Relaxed structures: MnPdPtO6

The Mn and Pd atoms of MnPdPtO6 were arranged in different patterns on the sites that they share. All patterns used one cell of 18 atoms with 4 of these sites, and the atoms and the lattice relaxed.

MnPdPtO6 (P-31c), spin-polarized, relaxed in rev-vdW-DF2 (VASP):
{"group": "P-31c", "cell": {"a": 5.257, "c": 8.523}, "sites": [["Mn", "2c", "1/3", "2/3", 0.25], ["O", "12i", 0.013, 0.3463, 0.3619], ["Pd", "2d", "1/3", "2/3", 0.75], ["Pt", "2a", 0, 0, 0.25]]}

MnPdPtO6 (P-31m), spin-polarized, not the ground state, relaxed in rev-vdW-DF2 (VASP):
{"group": "P-31m", "cell": {"a": 5.252, "c": 8.568}, "sites": [["Mn", "2c", "1/3", "2/3", 0], ["O", "6k", 0, 0.334, 0.6173], ["O", "6k", 0, 0.3455, 0.1074], ["Pd", "2d", "1/3", "2/3", 0.5], ["Pt", "1a", 0, 0, 0], ["Pt", "1b", 0, 0, 0.5]]}
